Relaxed structures from a DFT study of La on Nb's site in LiNbO3 (R3c)

They can include metastable forms and reference structures, such as a clean host or a free molecule. Learned potentials proposed many of the starting structures, and made any amorphous part.

A periodic cell (LaLi16Nb15O48, charge -1, net moment 1 μB), relaxed in HSE06:
80
Lattice="-5.1376 -8.8986 0 -10.2753 0 0 -5.1376 -2.9662 -9.2559" pbc="T T T"
Li -10.276 -2.962 -9.245
Li -5.179 -2.985 -9.191
Nb -12.886 -10.348 -8.566
Nb -15.386 -5.984 -8.579
Nb -17.976 -10.398 -8.539
Nb -10.277 -5.938 -8.532
O -14.688 -4.493 -7.79
O -6.83 -2.849 -7.816
O -14.501 -10.579 -7.668
O -9.329 -10.475 -7.729
O -17.305 -8.858 -7.658
O -12.218 -8.832 -7.672
O -14.416 -7.282 -7.672
O -6.79 -6.192 -7.737
O -11.922 -6.128 -7.677
O -9.631 -4.402 -7.677
O -9.281 -7.236 -7.645
O -11.825 -2.792 -7.649
Li -7.74 -4.505 -7.067
Li -15.368 -8.925 -6.953
Li -10.31 -8.869 -6.934
Li -12.831 -4.422 -6.945
Nb -7.646 -7.478 -6.283
Nb -12.828 -7.38 -6.211
Nb -10.229 -2.998 -6.2
La -5.208 -3.018 -6.063
O -8.683 -8.695 -5.365
O -13.53 -5.868 -5.376
O -6.455 -4.831 -5.382
O -8.565 -3.148 -5.359
O -15.998 -10.358 -5.321
O -11.092 -9.961 -5.295
O -13.841 -8.694 -5.321
O -16.331 -7.683 -5.344
O -11.216 -7.453 -5.326
O -8.308 -5.89 -5.347
O -11.123 -4.337 -5.312
O -13.386 -3.183 -5.305
Li -17.912 -10.361 -4.608
Li -12.892 -10.31 -4.621
Li -15.387 -6.068 -4.594
Li -10.292 -5.93 -4.543
Nb -15.398 -8.919 -3.912
Nb -10.336 -8.907 -3.909
Nb -12.853 -4.378 -3.926
Nb -7.729 -4.458 -3.832
O -6.77 -9.129 -3.053
O -9.632 -7.305 -3.083
O -4.261 -4.627 -3.111
O -6.969 -2.915 -3.114
O -4.153 -1.328 -3.085
O -14.8 -7.362 -3.045
O -11.836 -5.771 -3.042
O -9.39 -4.623 -3.046
O -9.236 -1.319 -3.038
O -11.919 -9.041 -2.915
O -6.776 -5.762 -2.903
O -12.181 -2.944 -2.934
Li -12.854 -7.354 -2.324
Li -7.764 -7.423 -2.318
Li -10.284 -2.982 -2.279
Li -5.112 -2.958 -2.252
Nb -10.319 -5.972 -1.654
Nb -5.138 -5.935 -1.59
Nb -7.704 -1.461 -1.585
Nb -2.569 -1.472 -1.595
O -8.385 -8.834 -0.79
O -8.658 -6.152 -0.75
O -13.75 -6.129 -0.76
O -10.903 -4.417 -0.765
O -8.693 -2.842 -0.796
O -13.5 -8.887 -0.68
O -11.291 -7.265 -0.727
O -6.118 -7.232 -0.714
O -5.75 -4.396 -0.71
O -3.592 -2.78 -0.723
O -11.222 -1.681 -0.727
O -6.075 -1.703 -0.713
Li -12.812 -4.423 -0.056
Li -7.707 -4.48 -0.011

A periodic cell (LaLi16Nb15O48, charge -2), relaxed in HSE06:
80
Lattice="-5.1376 -8.8986 0 -10.2753 0 0 -5.1376 -2.9662 -9.2559" pbc="T T T"
Li -5.138 -2.965 -9.213
Nb -17.941 -10.358 -8.563
Nb -12.883 -10.358 -8.561
Nb -15.41 -5.979 -8.559
Nb -10.273 -5.93 -8.537
O -9.323 -10.451 -7.807
O -14.66 -4.504 -7.8
O -6.839 -2.849 -7.805
O -14.505 -10.571 -7.671
O -17.31 -8.853 -7.669
O -12.222 -8.832 -7.674
O -14.426 -7.282 -7.666
O -9.291 -7.262 -7.675
O -6.793 -6.174 -7.678
O -11.919 -6.128 -7.678
O -9.616 -4.416 -7.673
O -11.811 -2.797 -7.674
Li -10.316 -8.878 -6.952
Li -7.699 -4.5 -6.957
Li -15.412 -8.904 -6.946
Li -12.797 -4.429 -6.948
Nb -12.831 -7.377 -6.211
Nb -7.747 -7.419 -6.212
Nb -10.253 -2.997 -6.211
La -5.133 -2.965 -6.084
O -8.713 -8.78 -5.375
O -13.524 -5.864 -5.375
O -8.599 -3.151 -5.364
O -16.006 -10.352 -5.328
O -11.141 -9.959 -5.292
O -13.861 -8.686 -5.326
O -16.382 -7.658 -5.318
O -11.231 -7.46 -5.319
O -8.478 -5.993 -5.328
O -6.361 -4.664 -5.295
O -11.124 -4.349 -5.33
O -13.326 -3.166 -5.287
Li -17.904 -10.345 -4.61
Li -12.909 -10.327 -4.61
Li -15.43 -6.012 -4.606
Li -10.274 -5.933 -4.551
Nb -15.412 -8.897 -3.924
Nb -10.337 -8.929 -3.919
Nb -7.647 -4.484 -3.921
Nb -12.838 -4.378 -3.918
O -9.636 -7.358 -3.058
O -11.826 -5.775 -3.056
O -9.362 -4.676 -3.06
O -4.235 -4.619 -3.085
O -7.018 -2.925 -3.076
O -4.162 -1.361 -3.083
O -6.778 -9.13 -3.044
O -14.786 -7.368 -3.042
O -9.263 -1.308 -3.04
O -11.923 -9.059 -2.919
O -6.748 -5.796 -2.92
O -12.153 -2.953 -2.912
Li -12.829 -7.366 -2.309
Li -7.758 -7.428 -2.31
Li -10.235 -3.009 -2.308
Li -5.135 -2.969 -2.27
Nb -10.278 -5.934 -1.685
Nb -5.141 -5.936 -1.598
Nb -7.71 -1.478 -1.596
Nb -2.565 -1.481 -1.596
O -8.388 -8.847 -0.784
O -11.284 -7.239 -0.758
O -8.645 -6.155 -0.755
O -13.744 -6.114 -0.781
O -10.899 -4.412 -0.756
O -8.703 -2.843 -0.786
O -13.495 -8.89 -0.708
O -6.11 -7.241 -0.712
O -5.762 -4.404 -0.716
O -3.585 -2.789 -0.717
O -11.231 -1.67 -0.703
O -6.075 -1.706 -0.707
Li -10.293 -8.875 -0.016
Li -7.713 -4.476 -0.02
Li -12.815 -4.443 -0.02

A periodic cell (LaLi16Nb15O48, charge -1, net moment 1 μB), relaxed in HSE06:
80
Lattice="-5.1376 -8.8986 0 -10.2753 0 0 -5.1376 -2.9662 -9.2559" pbc="T T T"
Li -12.848 -7.44 -9.254
Li -5.179 -3.041 -9.247
Nb -17.738 -10.336 -8.691
Nb -12.897 -10.36 -8.555
Nb -15.413 -5.986 -8.549
Nb -10.288 -5.931 -8.535
O -9.381 -10.321 -7.854
O -14.681 -4.491 -7.801
O -6.836 -2.853 -7.806
O -14.523 -10.587 -7.678
O -17.296 -8.874 -7.673
O -12.234 -8.838 -7.666
O -14.428 -7.284 -7.659
O -9.281 -7.242 -7.664
O -6.797 -6.187 -7.667
O -11.928 -6.138 -7.672
O -9.642 -4.401 -7.674
O -11.867 -2.789 -7.653
Li -7.709 -4.504 -6.986
Li -15.394 -8.905 -6.908
Li -10.358 -8.788 -6.89
Li -12.822 -4.447 -6.944
Nb -12.848 -7.382 -6.206
Nb -7.752 -7.422 -6.204
Nb -10.235 -3.002 -6.191
La -5.153 -2.954 -6.106
O -8.725 -8.802 -5.398
O -13.526 -5.864 -5.367
O -8.583 -3.162 -5.353
O -16.003 -10.359 -5.324
O -11.146 -9.976 -5.274
O -13.868 -8.692 -5.321
O -16.385 -7.667 -5.316
O -11.233 -7.478 -5.33
O -8.461 -5.991 -5.306
O -6.326 -4.653 -5.284
O -11.131 -4.344 -5.319
O -13.363 -3.175 -5.287
Li -17.903 -10.352 -4.618
Li -12.916 -10.321 -4.595
Li -15.405 -6.03 -4.61
Li -10.287 -5.95 -4.594
Nb -15.42 -8.899 -3.918
Nb -10.342 -8.936 -3.901
Nb -7.611 -4.481 -3.92
Nb -12.851 -4.383 -3.913
O -9.635 -7.351 -3.07
O -9.369 -4.653 -3.053
O -4.228 -4.636 -3.057
O -7.017 -2.937 -3.063
O -4.166 -1.362 -3.072
O -6.785 -9.139 -3.045
O -14.795 -7.365 -3.038
O -11.823 -5.78 -3.049
O -9.256 -1.304 -3.031
O -11.926 -9.061 -2.905
O -6.753 -5.798 -2.9
O -12.161 -2.953 -2.92
Li -12.838 -7.357 -2.39
Li -7.767 -7.456 -2.316
Li -10.252 -2.961 -2.302
Li -5.134 -2.973 -2.251
Nb -10.218 -5.858 -1.755
Nb -5.151 -5.948 -1.583
Nb -7.725 -1.472 -1.578
Nb -2.572 -1.493 -1.599
O -8.368 -8.842 -0.79
O -11.246 -7.278 -0.762
O -8.643 -6.161 -0.759
O -13.738 -6.15 -0.753
O -8.717 -2.847 -0.783
O -13.504 -8.89 -0.672
O -6.096 -7.256 -0.683
O -10.911 -4.433 -0.744
O -5.759 -4.417 -0.702
O -3.6 -2.787 -0.713
O -11.235 -1.7 -0.707
O -6.082 -1.712 -0.702
Li -2.563 -4.415 -0.014
Li -5.077 -0.043 -0.035

A periodic cell (LaLi16Nb15O48, charge +4), relaxed in DD-RSH-CAM:
80
Lattice="-5.1376 -8.8986 0 -10.2753 0 0 -5.1376 -2.9662 -9.2559" pbc="T T T"
Li -12.812 -7.42 -9.186
Li -15.499 -3.164 -9.24
Nb -17.921 -10.211 -8.95
Nb -15.38 -6.033 -8.606
Nb -12.881 -10.398 -8.454
Nb -10.274 -5.957 -8.529
O -6.773 -6.219 -7.76
O -14.752 -4.511 -7.812
O -17.283 -8.91 -7.673
O -14.403 -7.283 -7.662
O -11.926 -6.24 -7.727
O -6.797 -2.871 -7.703
O -14.516 -10.68 -7.593
O -12.257 -8.896 -7.559
O -9.25 -7.167 -7.599
O -9.791 -4.371 -7.606
O -9.018 -10.613 -7.38
Li -7.795 -4.584 -7.36
O -12.192 -2.766 -7.348
Li -12.859 -4.66 -7.23
Li -15.309 -8.96 -6.924
Li -10.347 -8.799 -6.749
O -13.203 -2.272 -6.51
Nb -7.556 -7.598 -6.398
Nb -12.85 -7.367 -6.222
Nb -10.193 -2.992 -6.102
La -5.268 -3.232 -6.001
O -13.478 -5.711 -5.47
O -16.323 -7.693 -5.357
O -7.96 -5.728 -5.419
O -6.751 -4.981 -5.35
O -15.964 -10.341 -5.287
O -10.96 -10.082 -5.261
O -13.843 -8.611 -5.258
O -8.706 -8.533 -5.326
O -11.275 -7.499 -5.287
O -11.307 -4.23 -5.233
O -8.63 -3.176 -5.171
Li -12.845 -10.213 -4.575
Li -15.324 -6.139 -4.602
Li -7.584 -10.125 -4.539
Li -10.344 -6.007 -4.539
Nb -15.396 -8.911 -3.892
Nb -10.342 -8.932 -3.912
Nb -12.765 -4.575 -3.839
Nb -7.798 -4.387 -3.693
O -4.308 -4.533 -3.387
O -12.314 -2.945 -3.084
O -4.11 -1.271 -3.072
O -6.761 -9.122 -3.043
O -14.84 -7.298 -3.025
O -9.701 -7.278 -3.031
O -9.469 -4.664 -2.994
O -7.002 -2.916 -2.997
O -9.235 -1.249 -2.994
O -11.917 -9.1 -2.929
O -11.962 -5.859 -2.886
O -6.843 -5.767 -2.826
Li -12.939 -7.506 -2.689
Li -7.821 -7.536 -2.4
Li -5.044 -2.974 -2.28
Li -10.359 -2.912 -2.299
Nb -10.176 -5.979 -1.594
Nb -5.31 -5.975 -1.631
Nb -2.575 -1.467 -1.625
Nb -7.697 -1.459 -1.545
O -10.91 -4.496 -0.753
O -8.697 -2.823 -0.786
O -11.243 -1.792 -0.793
O -8.278 -8.832 -0.742
O -8.636 -6.172 -0.654
O -13.754 -6.085 -0.707
O -5.679 -4.399 -0.74
O -3.628 -2.709 -0.696
O -13.504 -8.82 -0.632
O -11.184 -7.369 -0.598
O -6.066 -7.204 -0.576
O -6.121 -1.668 -0.64
Li -2.529 -4.246 -0.131
Li -4.959 -0.122 -0.062

A periodic cell (LaLi16Nb15O48, charge +3, net moment 1 μB), relaxed in DD-RSH-CAM:
80
Lattice="-5.1376 -8.8986 0 -10.2753 0 0 -5.1376 -2.9662 -9.2559" pbc="T T T"
Li -12.786 -7.407 -9.197
Li -10.139 -3.107 -9.218
Nb -17.682 -10.46 -8.777
Nb -15.388 -6.002 -8.603
Nb -12.86 -10.36 -8.492
Nb -10.251 -5.981 -8.538
O -6.779 -6.229 -7.756
O -14.771 -4.497 -7.782
O -17.288 -8.943 -7.663
O -14.399 -7.265 -7.676
O -11.913 -6.204 -7.715
O -6.804 -2.865 -7.749
O -11.761 -2.83 -7.735
O -14.468 -10.634 -7.605
O -12.24 -8.87 -7.583
O -9.251 -7.233 -7.621
O -9.67 -4.452 -7.633
Li -7.789 -4.583 -7.38
O -9.04 -10.664 -7.23
Li -12.768 -4.546 -7.249
Li -15.271 -8.935 -6.89
Li -10.41 -8.717 -6.729
Nb -7.57 -7.613 -6.407
Nb -12.874 -7.324 -6.224
Nb -10.232 -2.975 -6.176
O -13.578 -2.068 -6.132
La -5.427 -3.216 -5.964
O -13.525 -5.716 -5.451
O -16.327 -7.701 -5.364
O -7.999 -5.785 -5.387
O -6.807 -5.023 -5.385
O -15.959 -10.338 -5.309
O -13.851 -8.614 -5.297
O -8.725 -8.504 -5.322
O -11.286 -7.465 -5.305
O -11.389 -4.203 -5.324
O -11.015 -10.029 -5.247
O -8.663 -3.204 -5.249
Li -12.897 -10.226 -4.587
Li -10.358 -5.973 -4.574
Li -7.583 -10.125 -4.488
Li -15.382 -6.133 -4.529
Nb -15.389 -8.904 -3.905
Nb -10.364 -8.899 -3.894
Nb -12.781 -4.555 -3.861
Nb -7.79 -4.434 -3.685
O -4.298 -4.557 -3.325
O -9.683 -7.246 -3.069
O -12.319 -2.922 -3.116
O -6.999 -2.905 -3.066
O -4.131 -1.248 -3.067
O -6.75 -9.127 -3.047
O -14.839 -7.313 -3.035
O -9.496 -4.626 -3.02
O -9.225 -1.258 -3.017
O -11.928 -9.05 -2.897
O -11.945 -5.822 -2.919
O -6.823 -5.731 -2.836
Li -12.941 -7.437 -2.451
Li -7.759 -7.495 -2.394
Li -5.085 -2.994 -2.254
Li -10.364 -2.887 -2.322
Nb -10.157 -5.936 -1.631
Nb -7.693 -1.473 -1.566
Nb -2.599 -1.472 -1.622
Nb -5.143 -6.007 -1.531
O -10.907 -4.488 -0.751
O -8.705 -2.823 -0.793
O -11.246 -1.779 -0.794
O -8.309 -8.851 -0.749
O -11.155 -7.342 -0.709
O -13.755 -6.22 -0.684
O -8.617 -6.149 -0.681
O -5.684 -4.425 -0.727
O -3.607 -2.762 -0.725
O -6.103 -1.728 -0.693
O -13.498 -8.879 -0.596
O -6.077 -7.244 -0.606
Li -12.817 -4.398 -0.134
Li -0.113 -0.184 -0.014

A periodic cell (LaLi16Nb15O48, charge +2), relaxed in DD-RSH-CAM:
80
Lattice="-5.1376 -8.8986 0 -10.2753 0 0 -5.1376 -2.9662 -9.2559" pbc="T T T"
Li -12.834 -7.408 -9.195
Nb -18.025 -10.431 -8.616
Nb -12.75 -10.333 -8.565
Nb -15.376 -6.013 -8.626
Nb -10.276 -5.938 -8.49
O -14.682 -4.491 -7.863
O -6.75 -6.214 -7.77
O -11.803 -2.738 -7.754
O -9.296 -10.496 -7.679
O -17.28 -8.87 -7.681
O -14.378 -7.25 -7.673
O -6.819 -2.852 -7.728
O -14.478 -10.54 -7.628
O -12.221 -8.871 -7.614
O -9.256 -7.172 -7.569
O -11.924 -6.17 -7.649
O -9.73 -4.411 -7.564
Li -7.758 -4.553 -7.282
Li -12.757 -4.451 -7.262
Li -15.296 -8.829 -6.953
Li -10.322 -8.866 -6.861
Nb -7.57 -7.607 -6.405
Nb -10.161 -2.755 -6.359
Nb -12.871 -7.33 -6.168
La -5.116 -3.107 -6.118
O -7.871 -5.661 -5.481
O -11.738 -3.968 -5.458
O -16.325 -7.666 -5.355
O -6.67 -4.884 -5.413
O -12.999 -3.283 -5.428
O -16.025 -10.291 -5.342
O -10.981 -10.056 -5.281
O -13.852 -8.671 -5.313
O -8.676 -8.593 -5.338
O -11.264 -7.488 -5.287
O -13.587 -5.854 -5.296
O -8.756 -3.177 -5.278
Li -12.855 -10.258 -4.615
Li -17.85 -10.272 -4.533
Li -15.471 -6.118 -4.544
Li -10.414 -6.091 -4.352
Nb -15.402 -8.895 -3.895
Nb -10.326 -8.94 -3.919
Nb -12.915 -4.512 -3.745
Nb -7.809 -4.415 -3.744
O -9.659 -7.311 -3.053
O -9.496 -4.69 -3.106
O -4.381 -4.598 -3.106
O -7.036 -2.887 -3.076
O -4.115 -1.329 -3.091
O -6.768 -9.169 -3.041
O -14.866 -7.331 -3.022
O -11.885 -5.825 -3.022
O -9.248 -1.274 -3.033
O -11.894 -9.09 -2.932
O -6.838 -5.717 -2.884
O -12.279 -3.028 -2.896
Li -7.767 -7.458 -2.4
Li -12.868 -7.44 -2.335
Li -10.351 -2.976 -2.302
Li -5.147 -2.913 -2.211
Nb -10.248 -6.016 -1.579
Nb -5.168 -5.916 -1.563
Nb -7.712 -1.477 -1.597
Nb -2.6 -1.45 -1.574
O -13.783 -6.102 -0.768
O -10.875 -4.438 -0.779
O -8.706 -2.844 -0.828
O -13.5 -8.85 -0.714
O -8.376 -8.842 -0.733
O -11.299 -7.256 -0.743
O -6.133 -7.24 -0.673
O -8.641 -6.163 -0.684
O -5.752 -4.416 -0.661
O -3.639 -2.737 -0.672
O -11.255 -1.723 -0.745
O -6.126 -1.72 -0.679
Li -10.331 -8.898 -0.097
Li -12.786 -4.372 -0.136
Li -10.303 -0.112 -0.018

A periodic cell (LaLi16Nb15O48, charge +1, net moment 1 μB), relaxed in DD-RSH-CAM:
80
Lattice="-5.1376 -8.8986 0 -10.2753 0 0 -5.1376 -2.9662 -9.2559" pbc="T T T"
Li -12.813 -7.428 -9.225
Li -10.282 -2.981 -9.228
Nb -18.027 -10.476 -8.582
Nb -15.358 -6.009 -8.62
Nb -12.884 -10.345 -8.547
Nb -10.27 -5.945 -8.524
O -6.747 -6.222 -7.778
O -14.686 -4.512 -7.827
O -6.841 -2.873 -7.822
O -9.32 -10.482 -7.703
O -17.282 -8.896 -7.664
O -14.384 -7.278 -7.688
O -11.909 -6.181 -7.677
O -11.857 -2.784 -7.657
O -14.494 -10.622 -7.628
O -12.235 -8.879 -7.627
O -9.243 -7.176 -7.597
O -9.688 -4.408 -7.638
Li -7.774 -4.569 -7.324
Li -12.786 -4.495 -7.024
Li -15.288 -8.931 -6.944
Li -10.322 -8.865 -6.891
Nb -7.558 -7.604 -6.419
Nb -12.848 -7.356 -6.202
La -5.268 -3.078 -6.157
Nb -10.241 -2.952 -6.194
O -7.881 -5.682 -5.471
O -16.312 -7.677 -5.366
O -13.531 -5.832 -5.383
O -6.675 -4.924 -5.428
O -15.999 -10.334 -5.325
O -11.009 -10.011 -5.273
O -13.847 -8.669 -5.319
O -8.682 -8.561 -5.346
O -11.255 -7.478 -5.302
O -11.317 -4.239 -5.317
O -8.659 -3.162 -5.275
O -13.338 -3.073 -5.334
Li -12.872 -10.243 -4.6
Li -15.393 -6.109 -4.561
Li -7.608 -10.255 -4.543
Li -10.475 -5.951 -4.456
Nb -15.392 -8.898 -3.911
Nb -10.328 -8.907 -3.915
Nb -12.819 -4.46 -3.841
Nb -7.785 -4.406 -3.739
O -4.284 -4.59 -3.18
O -6.752 -9.149 -3.054
O -9.663 -7.275 -3.067
O -9.444 -4.651 -3.057
O -7.002 -2.881 -3.067
O -4.112 -1.289 -3.089
O -14.844 -7.331 -3.043
O -11.88 -5.803 -3.001
O -9.229 -1.264 -3.035
O -11.894 -9.061 -2.922
O -6.803 -5.712 -2.9
O -12.23 -2.989 -2.918
Li -7.756 -7.433 -2.357
Li -12.878 -7.402 -2.326
Li -10.325 -2.967 -2.277
Li -5.098 -2.942 -2.24
Nb -10.278 -6.025 -1.593
Nb -5.149 -5.941 -1.571
Nb -7.688 -1.469 -1.594
Nb -2.581 -1.452 -1.595
O -8.366 -8.834 -0.772
O -13.769 -6.126 -0.767
O -10.872 -4.439 -0.783
O -8.693 -2.83 -0.822
O -13.497 -8.864 -0.694
O -11.285 -7.265 -0.704
O -6.129 -7.208 -0.692
O -8.652 -6.169 -0.7
O -5.721 -4.396 -0.701
O -3.609 -2.739 -0.704
O -11.24 -1.71 -0.749
O -6.103 -1.707 -0.689
Li -12.785 -4.388 -0.168
Li -0.078 -0.069 -0.007

A periodic cell (LaLi16Nb15O48, net moment 2 μB), relaxed in DD-RSH-CAM:
80
Lattice="-5.1376 -8.8986 0 -10.2753 0 0 -5.1376 -2.9662 -9.2559" pbc="T T T"
Li -12.829 -7.423 -9.239
Li -15.429 -3.019 -9.24
Nb -17.98 -10.37 -8.568
Nb -15.388 -6 -8.595
Nb -12.869 -10.355 -8.547
Nb -10.269 -5.937 -8.537
O -9.318 -10.475 -7.758
O -14.677 -4.507 -7.834
O -6.841 -2.855 -7.784
O -17.33 -8.842 -7.662
O -14.399 -7.269 -7.675
O -11.914 -6.176 -7.686
O -6.764 -6.191 -7.731
O -11.834 -2.759 -7.694
O -14.501 -10.6 -7.646
O -12.238 -8.871 -7.64
O -9.267 -7.208 -7.648
O -9.692 -4.411 -7.647
Li -12.771 -4.472 -7.055
Li -7.775 -4.53 -7.067
Li -15.362 -8.888 -6.957
Li -10.307 -8.854 -6.921
Nb -7.643 -7.473 -6.291
Nb -12.837 -7.356 -6.203
Nb -10.254 -2.922 -6.237
La -5.174 -3.02 -6.148
O -8.692 -8.652 -5.362
O -8.284 -5.873 -5.36
O -13.522 -5.843 -5.375
O -6.477 -4.764 -5.359
O -15.999 -10.31 -5.342
O -11.047 -9.999 -5.28
O -13.848 -8.666 -5.318
O -16.343 -7.664 -5.345
O -11.242 -7.47 -5.311
O -11.33 -4.221 -5.34
O -8.684 -3.174 -5.33
O -13.26 -3.11 -5.348
Li -17.869 -10.254 -4.566
Li -12.876 -10.292 -4.608
Li -15.413 -6.061 -4.587
Li -10.294 -5.954 -4.552
Nb -15.387 -8.897 -3.916
Nb -10.336 -8.922 -3.914
Nb -12.805 -4.474 -3.835
Nb -7.756 -4.478 -3.82
O -4.259 -4.604 -3.155
O -6.75 -9.162 -3.057
O -9.653 -7.315 -3.057
O -9.43 -4.672 -3.062
O -7.033 -2.931 -3.108
O -4.122 -1.315 -3.096
O -14.835 -7.343 -3.045
O -11.862 -5.814 -3.01
O -9.234 -1.276 -3.044
O -11.897 -9.075 -2.925
O -6.788 -5.752 -2.896
O -12.21 -2.998 -2.912
Li -7.76 -7.45 -2.343
Li -12.858 -7.414 -2.294
Li -10.289 -2.994 -2.282
Li -5.13 -2.956 -2.254
Nb -10.261 -5.995 -1.621
Nb -5.158 -5.945 -1.583
Nb -7.71 -1.474 -1.593
Nb -2.574 -1.467 -1.592
O -8.359 -8.842 -0.777
O -13.763 -6.134 -0.784
O -10.875 -4.438 -0.764
O -8.708 -2.834 -0.814
O -13.476 -8.88 -0.708
O -11.285 -7.245 -0.729
O -6.123 -7.219 -0.687
O -8.649 -6.169 -0.713
O -5.731 -4.409 -0.715
O -3.608 -2.753 -0.714
O -11.239 -1.705 -0.738
O -6.097 -1.728 -0.714
Li -12.806 -4.409 -0.06
Li -5.17 -0.007 -0.011

A periodic cell (LaLi16Nb15O48, charge -1, net moment 1 μB), relaxed in DD-RSH-CAM:
80
Lattice="-5.1376 -8.8986 0 -10.2753 0 0 -5.1376 -2.9662 -9.2559" pbc="T T T"
Li -10.279 -2.965 -9.248
Li -5.183 -2.988 -9.213
Nb -12.895 -10.345 -8.57
Nb -15.386 -5.994 -8.583
Nb -17.964 -10.384 -8.539
Nb -10.278 -5.938 -8.535
O -9.318 -10.472 -7.752
O -14.692 -4.506 -7.812
O -6.837 -2.838 -7.836
O -14.495 -10.591 -7.668
O -17.328 -8.852 -7.655
O -12.236 -8.844 -7.666
O -14.406 -7.27 -7.674
O -11.907 -6.152 -7.676
O -6.77 -6.198 -7.724
O -9.655 -4.403 -7.677
O -9.269 -7.208 -7.643
O -11.825 -2.771 -7.643
Li -7.749 -4.507 -7.075
Li -15.371 -8.924 -6.957
Li -10.308 -8.856 -6.934
Li -12.823 -4.428 -6.947
Nb -7.658 -7.464 -6.267
Nb -12.828 -7.382 -6.21
Nb -10.228 -3.001 -6.198
La -5.187 -2.989 -6.11
O -8.69 -8.676 -5.361
O -13.509 -5.875 -5.375
O -6.412 -4.804 -5.362
O -8.575 -3.167 -5.36
O -15.978 -10.363 -5.318
O -11.073 -9.965 -5.274
O -13.846 -8.679 -5.32
O -16.343 -7.693 -5.343
O -11.234 -7.47 -5.321
O -8.277 -5.889 -5.344
O -11.125 -4.32 -5.309
O -13.395 -3.197 -5.284
Li -17.906 -10.369 -4.609
Li -12.888 -10.308 -4.626
Li -15.372 -6.086 -4.593
Li -10.302 -5.937 -4.556
Nb -15.4 -8.92 -3.916
Nb -10.334 -8.91 -3.904
Nb -12.855 -4.38 -3.919
Nb -7.745 -4.467 -3.826
O -6.756 -9.152 -3.055
O -9.655 -7.304 -3.075
O -4.243 -4.646 -3.101
O -6.999 -2.928 -3.112
O -4.147 -1.305 -3.073
O -14.826 -7.365 -3.048
O -11.828 -5.758 -3.035
O -9.387 -4.638 -3.036
O -9.228 -1.292 -3.038
O -11.903 -9.055 -2.91
O -6.775 -5.743 -2.901
O -12.203 -2.953 -2.926
Li -12.853 -7.355 -2.333
Li -7.771 -7.418 -2.321
Li -10.291 -2.985 -2.28
Li -5.12 -2.961 -2.254
Nb -10.323 -5.972 -1.655
Nb -5.138 -5.938 -1.588
Nb -7.708 -1.461 -1.584
Nb -2.569 -1.471 -1.595
O -8.368 -8.834 -0.796
O -13.76 -6.144 -0.769
O -10.888 -4.421 -0.76
O -8.705 -2.827 -0.804
O -13.476 -8.893 -0.679
O -11.3 -7.244 -0.723
O -6.127 -7.212 -0.716
O -8.674 -6.167 -0.748
O -5.726 -4.401 -0.708
O -3.601 -2.758 -0.719
O -11.239 -1.698 -0.727
O -6.091 -1.723 -0.712
Li -12.81 -4.417 -0.053
Li -7.706 -4.481 -0.014

A periodic cell (LaLi16Nb15O48, charge -2), relaxed in DD-RSH-CAM:
80
Lattice="-5.1376 -8.8986 0 -10.2753 0 0 -5.1376 -2.9662 -9.2559" pbc="T T T"
Li -5.138 -2.964 -9.226
Nb -17.932 -10.351 -8.565
Nb -12.893 -10.353 -8.564
Nb -15.409 -5.99 -8.563
Nb -10.273 -5.931 -8.539
O -9.307 -10.457 -7.822
O -14.673 -4.514 -7.816
O -6.843 -2.833 -7.82
O -14.499 -10.584 -7.673
O -17.325 -8.851 -7.672
O -12.238 -8.842 -7.666
O -14.416 -7.27 -7.669
O -9.278 -7.238 -7.671
O -11.904 -6.151 -7.674
O -6.776 -6.183 -7.669
O -9.644 -4.417 -7.671
O -11.812 -2.778 -7.666
Li -15.411 -8.903 -6.954
Li -10.313 -8.873 -6.957
Li -7.705 -4.499 -6.961
Li -12.795 -4.434 -6.953
Nb -12.833 -7.377 -6.208
Nb -7.746 -7.423 -6.209
Nb -10.251 -2.995 -6.208
La -5.134 -2.963 -6.119
O -8.718 -8.765 -5.374
O -13.508 -5.867 -5.374
O -8.608 -3.165 -5.364
O -15.99 -10.354 -5.326
O -11.117 -9.972 -5.272
O -13.867 -8.671 -5.325
O -16.391 -7.671 -5.317
O -11.246 -7.476 -5.316
O -8.457 -5.999 -5.324
O -6.362 -4.636 -5.274
O -11.13 -4.326 -5.325
O -13.351 -3.182 -5.267
Li -17.902 -10.353 -4.618
Li -12.904 -10.321 -4.617
Li -15.437 -6.01 -4.614
Li -10.274 -5.933 -4.566
Nb -15.412 -8.897 -3.925
Nb -10.333 -8.934 -3.909
Nb -7.648 -4.478 -3.91
Nb -12.844 -4.381 -3.908
O -9.655 -7.356 -3.056
O -11.815 -5.761 -3.054
O -9.356 -4.693 -3.058
O -4.219 -4.636 -3.073
O -7.04 -2.93 -3.066
O -4.155 -1.339 -3.071
O -6.765 -9.153 -3.047
O -14.813 -7.368 -3.045
O -9.25 -1.285 -3.043
O -11.905 -9.074 -2.912
O -6.743 -5.773 -2.913
O -12.176 -2.959 -2.907
Li -12.821 -7.365 -2.317
Li -7.762 -7.421 -2.318
Li -10.238 -3.015 -2.315
Li -5.135 -2.969 -2.265
Nb -10.277 -5.933 -1.695
Nb -5.14 -5.939 -1.593
Nb -7.714 -1.478 -1.591
Nb -2.562 -1.478 -1.591
O -8.368 -8.842 -0.793
O -11.291 -7.222 -0.756
O -8.656 -6.17 -0.752
O -13.75 -6.132 -0.789
O -10.882 -4.414 -0.755
O -8.716 -2.828 -0.795
O -13.472 -8.894 -0.706
O -6.117 -7.22 -0.71
O -5.737 -4.407 -0.713
O -3.595 -2.766 -0.713
O -11.245 -1.688 -0.701
O -6.091 -1.727 -0.704
Li -10.295 -8.877 -0.021
Li -7.711 -4.476 -0.024
Li -12.815 -4.441 -0.024
